Relaxed structures: SiGe

Biaxial strain was applied to SiGe in the (0001) plane. Positive strain is tensile. The atoms and the rest of the lattice relaxed, so that the only stress is the imposed one.

SiGe (P-3m1), relaxed in PBE (GPAW):
{"group": "P-3m1", "cell": {"a": 3.952, "c": 19.584}, "sites": [["Ge", "2d", "1/3", "2/3", 0.0227], ["Ge", "2d", "1/3", "2/3", 0.3556], ["Ge", "2d", "1/3", "2/3", 0.8111], ["Si", "2d", "1/3", "2/3", 0.147], ["Si", "2d", "1/3", "2/3", 0.4807], ["Si", "2d", "1/3", "2/3", 0.6864]]}

SiGe (P-3m1), relaxed in revPBE (VASP):
{"group": "P-3m1", "cell": {"a": 3.974, "c": 19.687}, "sites": [["Ge", "2d", "1/3", "2/3", 0.0228], ["Ge", "2d", "1/3", "2/3", 0.3557], ["Ge", "2d", "1/3", "2/3", 0.811], ["Si", "2d", "1/3", "2/3", 0.1471], ["Si", "2d", "1/3", "2/3", 0.4808], ["Si", "2d", "1/3", "2/3", 0.6863]]}

SiGe (P-3m1), relaxed in LAK (VASP):
{"group": "P-3m1", "cell": {"a": 3.954, "c": 19.624}, "sites": [["Ge", "2d", "1/3", "2/3", 0.0228], ["Ge", "2d", "1/3", "2/3", 0.3557], ["Ge", "2d", "1/3", "2/3", 0.811], ["Si", "2d", "1/3", "2/3", 0.147], ["Si", "2d", "1/3", "2/3", 0.4807], ["Si", "2d", "1/3", "2/3", 0.6863]]}

SiGe (P-3m1), relaxed in LDA (CP2K):
{"group": "P-3m1", "cell": {"a": 3.859, "c": 19.146}, "sites": [["Ge", "2d", "1/3", "2/3", 0.0223], ["Ge", "2d", "1/3", "2/3", 0.3552], ["Ge", "2d", "1/3", "2/3", 0.8114], ["Si", "2d", "1/3", "2/3", 0.1466], ["Si", "2d", "1/3", "2/3", 0.4802], ["Si", "2d", "1/3", "2/3", 0.6868]]}

SiGe (P-3m1), +1.5% biaxial strain in the (0001) plane, relaxed in PBE (GPAW):
{"group": "P-3m1", "cell": {"a": 4.011, "c": 19.501}, "sites": [["Ge", "2d", "1/3", "2/3", 0.0223], ["Ge", "2d", "1/3", "2/3", 0.3552], ["Ge", "2d", "1/3", "2/3", 0.8114], ["Si", "2d", "1/3", "2/3", 0.1474], ["Si", "2d", "1/3", "2/3", 0.4811], ["Si", "2d", "1/3", "2/3", 0.6859]]}

SiGe (P-3m1), +1.5% biaxial strain in the (0001) plane, relaxed in LAK (VASP):
{"group": "P-3m1", "cell": {"a": 4.014, "c": 19.563}, "sites": [["Ge", "2d", "1/3", "2/3", 0.0224], ["Ge", "2d", "1/3", "2/3", 0.3553], ["Ge", "2d", "1/3", "2/3", 0.8114], ["Si", "2d", "1/3", "2/3", 0.1472], ["Si", "2d", "1/3", "2/3", 0.481], ["Si", "2d", "1/3", "2/3", 0.6861]]}

SiGe (P-3m1), +3% biaxial strain in the (0001) plane, relaxed in PBE (GPAW):
{"group": "P-3m1", "cell": {"a": 4.07, "c": 19.426}, "sites": [["Ge", "2d", "1/3", "2/3", 0.022], ["Ge", "2d", "1/3", "2/3", 0.3549], ["Ge", "2d", "1/3", "2/3", 0.8117], ["Si", "2d", "1/3", "2/3", 0.1478], ["Si", "2d", "1/3", "2/3", 0.4814], ["Si", "2d", "1/3", "2/3", 0.6855]]}

SiGe (P-3m1), +3% biaxial strain in the (0001) plane, relaxed in LAK (VASP):
{"group": "P-3m1", "cell": {"a": 4.073, "c": 19.513}, "sites": [["Ge", "2d", "1/3", "2/3", 0.0221], ["Ge", "2d", "1/3", "2/3", 0.355], ["Ge", "2d", "1/3", "2/3", 0.8117], ["Si", "2d", "1/3", "2/3", 0.1474], ["Si", "2d", "1/3", "2/3", 0.4812], ["Si", "2d", "1/3", "2/3", 0.6858]]}

SiGe (P-3m1), +4.5% biaxial strain in the (0001) plane, relaxed in PBE (GPAW):
{"group": "P-3m1", "cell": {"a": 4.13, "c": 19.368}, "sites": [["Ge", "2d", "1/3", "2/3", 0.0217], ["Ge", "2d", "1/3", "2/3", 0.3544], ["Ge", "2d", "1/3", "2/3", 0.812], ["Si", "2d", "1/3", "2/3", 0.1481], ["Si", "2d", "1/3", "2/3", 0.4816], ["Si", "2d", "1/3", "2/3", 0.6853]]}

SiGe (P-3m1), +4.5% biaxial strain in the (0001) plane, relaxed in revPBE (VASP):
{"group": "P-3m1", "cell": {"a": 4.153, "c": 19.484}, "sites": [["Ge", "2d", "1/3", "2/3", 0.0218], ["Ge", "2d", "1/3", "2/3", 0.3546], ["Ge", "2d", "1/3", "2/3", 0.8119], ["Si", "2d", "1/3", "2/3", 0.1482], ["Si", "2d", "1/3", "2/3", 0.4817], ["Si", "2d", "1/3", "2/3", 0.6851]]}

SiGe (P-3m1), +4.5% biaxial strain in the (0001) plane, relaxed in LAK (VASP):
{"group": "P-3m1", "cell": {"a": 4.132, "c": 19.47}, "sites": [["Ge", "2d", "1/3", "2/3", 0.0217], ["Ge", "2d", "1/3", "2/3", 0.3547], ["Ge", "2d", "1/3", "2/3", 0.812], ["Si", "2d", "1/3", "2/3", 0.1476], ["Si", "2d", "1/3", "2/3", 0.4814], ["Si", "2d", "1/3", "2/3", 0.6857]]}

SiGe (P-3m1), +4.5% biaxial strain in the (0001) plane, relaxed in LDA (CP2K):
{"group": "P-3m1", "cell": {"a": 4.033, "c": 18.929}, "sites": [["Ge", "2d", "1/3", "2/3", 0.0213], ["Ge", "2d", "1/3", "2/3", 0.3542], ["Ge", "2d", "1/3", "2/3", 0.8124], ["Si", "2d", "1/3", "2/3", 0.1477], ["Si", "2d", "1/3", "2/3", 0.4813], ["Si", "2d", "1/3", "2/3", 0.6856]]}

SiGe (P-3m1), +4.5% biaxial strain in the (0001) plane, other dimensions held, relaxed in PBE (GPAW):
{"group": "P-3m1", "cell": {"a": 4.13, "c": 19.584}, "sites": [["Ge", "2d", "1/3", "2/3", 0.0218], ["Ge", "2d", "1/3", "2/3", 0.3548], ["Ge", "2d", "1/3", "2/3", 0.8118], ["Si", "2d", "1/3", "2/3", 0.1478], ["Si", "2d", "1/3", "2/3", 0.4814], ["Si", "2d", "1/3", "2/3", 0.6855]]}

SiGe (P-3m1), +4.5% biaxial strain in the (0001) plane, other dimensions held, relaxed in LAK (VASP):
{"group": "P-3m1", "cell": {"a": 4.132, "c": 19.624}, "sites": [["Ge", "2d", "1/3", "2/3", 0.0219], ["Ge", "2d", "1/3", "2/3", 0.3549], ["Ge", "2d", "1/3", "2/3", 0.8119], ["Si", "2d", "1/3", "2/3", 0.1475], ["Si", "2d", "1/3", "2/3", 0.4813], ["Si", "2d", "1/3", "2/3", 0.6858]]}
